Li6NI3 (I4/m)

This crystal was modelled from Li6NBr3 (Cm) by relaxing it anew from a structure of space group Cm, then replacing Br by I.

Method
The geometry is from PBE (VASP, 520 eV cutoff) under symmetry constraints. Single-point runs followed with the hybrid HSE06@PBE (GPAW). Values from the machine-learned potential PET-OMat-S follow a separate relaxation.

Computing times, on virtual CPUs of a shared server
Method | k-points | One run
PBE (VASP) | 5×5×5 | not given
r2SCAN (VASP) | 5×5×5 | not given
HSE06@PBE (GPAW) | 3×3×3 | 94 s on 2 CPUs
PET-OMat-S | n/a | under 1 s on 1 CPU
One run is the wall time to compute the 10-atom cell from scratch, at fixed geometry with those k-points, plus any analysis of its bands, orbitals and charges, which differs between methods.

The HSE06@PBE k-mesh misses a band edge, which was reached by a step of 0.08 eV along the PBE bands. Spin-orbit coupling is left out of the properties listed below, though the crystal holds I. The formation energy's elemental references include the I2 molecule.

Structure
data_Li6NI3
_symmetry_space_group_name_H-M 'I4/m'
_symmetry_Int_Tables_number 87
_cell_length_a 6.734
_cell_length_b 6.734
_cell_length_c 9.565
_cell_angle_alpha 90
_cell_angle_beta 90
_cell_angle_gamma 90
loop_
_atom_site_label
_atom_site_fract_x
_atom_site_fract_y
_atom_site_fract_z
Li1 0.263 0.1169 0
Li2 0 0 0.2014
N1 0 0 0
I1 0 0.5 0.25
I2 0 0 0.5

Properties
Property | PBE | HSE06@PBE | PET-OMat-S
Band gap (eV) | 2.50 | 3.61 | n/a
Formation energy (eV/atom) | −0.959 | n/a | −0.973
Volume per atom (Å³) | 21.68 | n/a | 21.70
Harmonic-mean electron mass (m_e) | 0.310 | n/a | n/a

In PBE the gap is indirect; the valence edge is mainly N p; the conduction edge is mainly I s and Li s. Local-orbital PBEsol+D3(BJ) in the program SIESTA disagrees on the volume per atom, giving 19.45 Å³.

Experiment
A sample of this composition has been made, with a cell that fits Fm-3m (Wegner, 2025).

Stability
At 0 K, PET-OMat-S finds it unstable, with imaginary vibration at the zone centre (down to 78i cm⁻¹).